PbMgO2 (P4/nmm)

This crystal was built from SnGeO2 (Cm; itself made from SnO by substitution) by replacing Ge by Mg, then replacing Sn by Pb.

The geometry is from PBE (VASP, 520 eV cutoff) under symmetry constraints. Single-point runs followed with the hybrid HSEsol (VASP) and r2SCAN (VASP). Values from the machine-learned potential MACE-MPA-0 follow a separate relaxation.

Computing times, on virtual CPUs of a shared server
Method | k-points | One run
PBE (VASP) | 7×7×7 | 1.8 min on 1 CPU
r2SCAN (VASP) | 7×7×7 | 4.1 min on 2 CPUs
HSEsol (VASP) | 4×4×4 | 6 min on 8 CPUs
MACE-MPA-0 | n/a | under 1 s on 1 CPU
One run is the wall time to compute the 8-atom cell from scratch, at fixed geometry with those k-points, plus any analysis of its bands, orbitals and charges, which differs between methods.

The HSEsol k-mesh misses a band edge, which was reached by a step of 0.27 eV along the PBE bands. Spin-orbit coupling is left out of the properties listed below, though the crystal holds Pb. In PBE, the valence edge lies off the points of symmetry and was only roughly located, which at times puts the hole mass 10% or more off.

The crystal is tetragonal (P4/nmm). Its primitive cell in extended XYZ format, in Å:
8
Lattice="2.2286 -2.2694 0.4282 2.2286 2.2694 0.4282 2.2051 0 12.5773" pbc="T T T"
O 2.63 0 1.096
O 3.784 0 7.119
O 4.561 0 3.072
O 5.613 0 9.626
Mg 1.542 0 6.759
Mg 3.397 0 9.129
Pb 2.751 0 12.491
Pb 2.188 0 3.397

Mg has 5 O at 2.05 to 2.27 Å; Pb has 5 O at 2.34 to 2.40 Å.

Property | Method and value
Band gap (eV) | PBE gives 1.80, HSEsol gives 2.81, r2SCAN gives 2.30
Formation energy (eV/atom) | PBE gives −1.595, MACE-MPA-0 gives −1.725
Volume per atom (Å³) | PBE gives 15.37, MACE-MPA-0 gives 17.89
Bulk modulus (GPa) | PBE gives 38, MACE-MPA-0 gives 24
Harmonic-mean electron mass (m_e) | PBE gives 0.316
Harmonic-mean hole mass (m_e) | PBE gives 0.78
Long-wavelength refractive index | PBE gives 2.44
Shear modulus (GPa) | PBE gives 24, MACE-MPA-0 gives 16

In PBE the gap is indirect; the valence edge is mainly O p.

At 0 K, PBE finds a vibration that is very soft or unstable, though PBE in the program Quantum ESPRESSO finds no imaginary vibration at the zone centre.